Relaxed structures: CsRbPdSe2

Films of CsRbPdSe2 with (010) faces were cut to different thicknesses. Each has the bulk's composition, and bare surfaces. Indices refer to the conventional cell of the ordered crystal (Imm2). The in-plane lattice was held at the bulk's, and all atoms relaxed.

The (010) surface of CsRbPdSe2 (Imm2), 7.6 Å film, relaxed in HSE06:
10
Lattice="10.4846 0 0 0 3.8339 0 0 0 19.9857" pbc="T T F"
Se 8.553 1.917 6.858
Cs 5.366 1.917 7.824
Rb 0.958 1.917 8.263
Pd 8.477 0 8.484
Se 3.194 0 9.893
Se 8.437 1.917 10.092
Pd 3.235 1.917 11.502
Rb 6.2 0 11.723
Cs 0.123 0 12.161
Se 3.311 0 13.127

The (010) surface of CsRbPdSe2 (Imm2), 7.6 Å film, relaxed in PBEsol:
10
Lattice="10.3201 0 0 0 3.8183 0 0 0 19.9857" pbc="T T F"
Se 8.421 1.909 6.855
Cs 5.288 1.909 7.915
Rb 0.948 1.909 8.289
Pd 8.34 0 8.47
Se 3.135 0 9.929
Se 8.295 1.909 10.057
Pd 3.18 1.909 11.516
Rb 6.108 0 11.697
Cs 0.128 0 12.071
Se 3.261 0 13.131

The (010) surface of CsRbPdSe2 (Imm2), 7.6 Å film, relaxed in r2SCAN:
10
Lattice="10.4521 0 0 0 3.8363 0 0 0 19.9857" pbc="T T F"
Se 8.538 1.918 6.795
Cs 5.355 1.918 7.841
Rb 0.949 1.918 8.274
Pd 8.452 0 8.434
Se 3.173 0 9.926
Se 8.399 1.918 10.06
Pd 3.226 1.918 11.552
Rb 6.175 0 11.712
Cs 0.129 0 12.144
Se 3.312 0 13.191

The (010) surface of CsRbPdSe2 (Imm2), 11.4 Å film, relaxed in HSE06:
15
Lattice="10.4846 0 0 0 3.8339 0 0 0 23.7934" pbc="T T F"
Se 8.628 1.917 6.538
Cs 5.458 1.917 7.85
Pd 8.49 0 8.146
Rb 0.929 1.917 8.275
Se 8.339 1.917 9.753
Se 3.226 0 10.264
Rb 6.397 0 11.897
Cs 10.382 0 11.897
Pd 3.211 1.917 11.897
Se 3.226 0 13.53
Se 8.339 1.917 14.041
Rb 0.929 1.917 15.518
Pd 8.49 0 15.647
Cs 5.458 1.917 15.943
Se 8.628 1.917 17.255

The (010) surface of CsRbPdSe2 (Imm2), 11.4 Å film, relaxed in PBEsol:
15
Lattice="10.3201 0 0 0 3.8183 0 0 0 23.7934" pbc="T T F"
Se 8.476 1.909 6.637
Cs 5.354 1.909 7.97
Pd 8.349 0 8.235
Rb 0.919 1.909 8.36
Se 8.215 1.909 9.824
Se 3.19 0 10.284
Rb 6.295 0 11.897
Cs 10.247 0 11.897
Pd 3.166 1.909 11.897
Se 3.19 0 13.51
Se 8.215 1.909 13.97
Rb 0.919 1.909 15.434
Pd 8.349 0 15.559
Cs 5.354 1.909 15.823
Se 8.476 1.909 17.157

The (010) surface of CsRbPdSe2 (Imm2), 11.4 Å film, relaxed in r2SCAN:
15
Lattice="10.4521 0 0 0 3.8363 0 0 0 23.7934" pbc="T T F"
Se 8.609 1.918 6.522
Cs 5.426 1.918 7.846
Pd 8.464 0 8.143
Rb 0.924 1.918 8.298
Se 8.303 1.918 9.765
Se 3.227 0 10.249
Rb 6.366 0 11.897
Cs 10.368 0 11.897
Pd 3.208 1.918 11.897
Se 3.227 0 13.544
Se 8.303 1.918 14.028
Rb 0.924 1.918 15.495
Pd 8.464 0 15.651
Cs 5.426 1.918 15.948
Se 8.609 1.918 17.271

The (010) surface of CsRbPdSe2 (Imm2), 15.2 Å film, relaxed in HSE06:
20
Lattice="10.4846 0 0 0 3.8339 0 0 0 27.6012" pbc="T T F"
Se 8.616 1.917 6.586
Cs 5.443 1.917 7.775
Pd 8.483 0 8.201
Rb 0.938 1.917 8.221
Se 8.347 1.917 9.808
Se 3.243 0 9.994
Pd 3.228 1.917 11.601
Rb 6.41 0 11.859
Cs 10.401 0 11.973
Se 3.229 0 13.22
Se 8.472 1.917 14.381
Cs 5.159 1.917 15.628
Rb 1.168 1.917 15.742
Pd 8.47 0 16
Se 8.485 1.917 17.608
Se 3.105 0 17.794
Rb 6.181 0 19.381
Pd 3.241 1.917 19.4
Cs 0.201 0 19.826
Se 3.374 0 21.015

The (010) surface of CsRbPdSe2 (Imm2), 15.2 Å film, relaxed in PBEsol:
20
Lattice="10.3201 0 0 0 3.8183 0 0 0 27.6012" pbc="T T F"
Se 8.471 1.909 6.718
Cs 5.346 1.909 7.948
Pd 8.343 0 8.323
Rb 0.926 1.909 8.361
Se 8.217 1.909 9.91
Se 3.202 0 10.104
Pd 3.175 1.909 11.692
Rb 6.308 0 11.928
Cs 10.257 0 12.001
Se 3.179 0 13.294
Se 8.34 1.909 14.307
Cs 5.097 1.909 15.6
Rb 1.148 1.909 15.673
Pd 8.335 0 15.909
Se 8.362 1.909 17.497
Se 3.057 0 17.691
Rb 6.086 0 19.24
Pd 3.183 1.909 19.278
Cs 0.186 0 19.654
Se 3.31 0 20.883

The (010) surface of CsRbPdSe2 (Imm2), 15.2 Å film, relaxed in r2SCAN:
20
Lattice="10.4521 0 0 0 3.8363 0 0 0 27.6012" pbc="T T F"
Se 8.601 1.918 6.559
Cs 5.418 1.918 7.776
Pd 8.457 0 8.187
Rb 0.931 1.918 8.253
Se 8.306 1.918 9.81
Se 3.244 0 10.018
Pd 3.218 1.918 11.64
Rb 6.382 0 11.879
Cs 10.385 0 11.955
Se 3.215 0 13.273
Se 8.441 1.918 14.328
Cs 5.159 1.918 15.646
Rb 1.156 1.918 15.722
Pd 8.444 0 15.961
Se 8.47 1.918 17.583
Se 3.08 0 17.792
Rb 6.157 0 19.348
Pd 3.231 1.918 19.415
Cs 0.192 0 19.825
Se 3.375 0 21.042

The (010) surface of CsRbPdSe2 (Imm2), 19.0 Å film, relaxed in HSE06:
25
Lattice="10.4846 0 0 0 3.8339 0 0 0 31.409" pbc="T T F"
Se 8.628 1.917 6.494
Cs 5.457 1.917 7.738
Pd 8.492 0 8.106
Rb 0.941 1.917 8.17
Se 8.347 1.917 9.712
Se 3.248 0 10.034
Pd 3.223 1.917 11.653
Rb 6.413 0 11.811
Cs 10.422 0 11.852
Se 3.22 0 13.278
Se 8.446 1.917 14.108
Pd 8.452 0 15.704
Rb 1.15 1.917 15.704
Cs 5.193 1.917 15.704
Se 8.446 1.917 17.301
Se 3.22 0 18.131
Rb 6.413 0 19.598
Cs 10.422 0 19.557
Pd 3.223 1.917 19.756
Se 3.248 0 21.375
Se 8.347 1.917 21.697
Rb 0.941 1.917 23.239
Pd 8.492 0 23.303
Cs 5.457 1.917 23.671
Se 8.628 1.917 24.915

The (010) surface of CsRbPdSe2 (Imm2), 19.0 Å film, relaxed in PBEsol:
25
Lattice="10.3201 0 0 0 3.8183 0 0 0 31.409" pbc="T T F"
Se 8.477 1.909 6.685
Cs 5.354 1.909 7.956
Pd 8.348 0 8.287
Rb 0.926 1.909 8.36
Se 8.217 1.909 9.875
Se 3.208 0 10.173
Pd 3.171 1.909 11.771
Rb 6.306 0 11.921
Cs 10.277 0 11.945
Se 3.176 0 13.377
Se 8.32 1.909 14.124
Pd 8.321 0 15.704
Rb 1.133 1.909 15.704
Cs 5.123 1.909 15.704
Se 8.32 1.909 17.285
Se 3.176 0 18.032
Rb 6.306 0 19.488
Cs 10.277 0 19.464
Pd 3.171 1.909 19.638
Se 3.208 0 21.236
Se 8.217 1.909 21.534
Rb 0.926 1.909 23.049
Pd 8.348 0 23.122
Cs 5.354 1.909 23.453
Se 8.477 1.909 24.724

The (010) surface of CsRbPdSe2 (Imm2), 19.0 Å film, relaxed in r2SCAN:
25
Lattice="10.4521 0 0 0 3.8363 0 0 0 31.409" pbc="T T F"
Se 8.612 1.918 6.477
Cs 5.428 1.918 7.735
Pd 8.464 0 8.101
Rb 0.934 1.918 8.205
Se 8.306 1.918 9.724
Se 3.251 0 10.042
Pd 3.215 1.918 11.674
Rb 6.381 0 11.825
Cs 10.404 0 11.848
Se 3.208 0 13.313
Se 8.422 1.918 14.094
Pd 8.428 0 15.704
Rb 1.143 1.918 15.704
Cs 5.186 1.918 15.704
Se 8.422 1.918 17.315
Se 3.208 0 18.096
Rb 6.381 0 19.584
Cs 10.404 0 19.561
Pd 3.215 1.918 19.735
Se 3.251 0 21.367
Se 8.306 1.918 21.685
Rb 0.934 1.918 23.204
Pd 8.464 0 23.308
Cs 5.428 1.918 23.674
Se 8.612 1.918 24.932
